Relaxed structures: MnAlSi

Films of MnAlSi with (010) faces were cut to different thicknesses. Each has the bulk's composition, and bare surfaces. Indices refer to the conventional cell of the ordered crystal (Pnma). The in-plane lattice was held at the bulk's, and all atoms relaxed.

MnAlSi (Pnma), relaxed in PBEsol:
{"group": "Pnma", "cell": {"a": 6.024, "b": 3.024, "c": 7.812}, "sites": [["Al", "4c", 0.1281, 0.25, 0.4129], ["Mn", "4c", 0.1237, 0.25, 0.7551], ["Si", "4c", 0.1237, 0.25, 0.0954]]}

The (010) surface of MnAlSi (Pnma), 4.5 Å film, spin-polarized, relaxed in PBEsol (doubtful):
18
Lattice="7.8115 0 0 0 6.0247 0 0 0 16.0242" pbc="T T F"
Al 7.162 2.179 6.29
Al 4.555 5.191 6.29
Mn 2.082 2.281 6.533
Mn 1.824 5.293 6.533
Si 4.575 2.302 6.642
Si 7.142 5.314 6.642
Al 3.301 0.633 8.012
Mn 5.893 0.797 8.012
Si 0.741 0.859 8.012
Al 0.605 3.645 8.012
Mn 5.825 3.81 8.012
Si 3.165 3.871 8.012
Si 4.575 2.302 9.382
Si 7.142 5.314 9.382
Mn 2.082 2.281 9.491
Mn 1.824 5.293 9.491
Al 7.162 2.179 9.734
Al 4.555 5.191 9.734

The (010) surface of MnAlSi (Pnma), 6.0 Å film, spin-polarized, relaxed in PBEsol:
24
Lattice="7.8115 0 0 0 6.0247 0 0 0 17.5363" pbc="T T F"
Al 7.201 2.261 6.366
Al 4.517 5.273 6.366
Mn 2.047 2.259 6.504
Si 4.552 2.253 6.55
Mn 1.859 5.272 6.504
Si 7.165 5.266 6.55
Al 3.212 0.743 8.044
Si 0.723 0.764 8.013
Mn 5.899 0.756 7.953
Al 0.693 3.756 8.044
Si 3.183 3.777 8.013
Mn 5.818 3.768 7.953
Si 4.629 2.248 9.524
Al 7.118 2.269 9.492
Al 4.599 5.281 9.492
Si 7.088 5.26 9.524
Mn 1.993 2.256 9.584
Mn 1.913 5.269 9.584
Si 0.646 0.759 10.986
Mn 5.953 0.753 11.032
Si 3.259 3.771 10.986
Mn 5.765 3.765 11.032
Al 3.295 0.751 11.171
Al 0.611 3.764 11.171

The (010) surface of MnAlSi (Pnma), 7.6 Å film, spin-polarized, relaxed in PBEsol:
30
Lattice="7.8115 0 0 0 6.0247 0 0 0 19.0484" pbc="T T F"
Al 7.143 2.248 6.4
Al 4.574 5.261 6.4
Mn 2.033 2.262 6.468
Si 4.578 2.262 6.521
Mn 1.872 5.275 6.468
Si 7.139 5.274 6.521
Si 0.725 0.754 7.993
Al 3.246 0.754 8.032
Mn 5.89 0.755 7.994
Al 0.66 3.767 8.032
Si 3.18 3.766 7.993
Mn 5.827 3.767 7.994
Al 7.116 2.221 9.524
Mn 1.979 2.269 9.524
Si 4.658 2.289 9.524
Al 4.601 5.233 9.524
Mn 1.927 5.281 9.524
Si 7.06 5.301 9.524
Al 3.246 0.754 11.016
Al 0.66 3.767 11.016
Si 0.725 0.754 11.055
Mn 5.89 0.755 11.054
Si 3.18 3.766 11.055
Mn 5.827 3.767 11.054
Si 4.578 2.262 12.528
Si 7.139 5.274 12.528
Al 7.143 2.248 12.649
Mn 2.033 2.262 12.58
Mn 1.872 5.275 12.58
Al 4.574 5.261 12.649

The (010) surface of MnAlSi (Pnma), 9.1 Å film, spin-polarized, relaxed in PBEsol:
36
Lattice="7.8115 0 0 0 6.0247 0 0 0 20.5605" pbc="T T F"
Al 7.151 2.24 6.375
Al 4.567 5.253 6.375
Mn 2.037 2.262 6.476
Si 4.58 2.264 6.536
Mn 1.869 5.274 6.476
Si 7.137 5.276 6.536
Al 3.243 0.738 8.027
Si 0.727 0.767 7.999
Mn 5.89 0.756 7.993
Al 0.662 3.75 8.027
Si 3.178 3.78 7.999
Mn 5.827 3.768 7.993
Al 7.124 2.229 9.533
Mn 1.99 2.269 9.522
Si 4.649 2.278 9.507
Al 4.593 5.241 9.533
Mn 1.915 5.281 9.522
Si 7.069 5.29 9.507
Mn 5.896 0.744 11.039
Al 3.218 0.783 11.027
Al 0.687 3.796 11.027
Mn 5.821 3.756 11.039
Si 0.743 0.735 11.054
Si 3.163 3.747 11.054
Al 7.149 2.274 12.534
Al 4.568 5.287 12.534
Si 4.633 2.245 12.562
Mn 1.985 2.257 12.568
Mn 1.921 5.269 12.568
Si 7.084 5.257 12.562
Si 0.674 0.749 14.024
Si 3.232 3.761 14.024
Mn 5.943 0.75 14.085
Mn 5.775 3.763 14.085
Al 3.245 0.772 14.185
Al 0.661 3.784 14.185
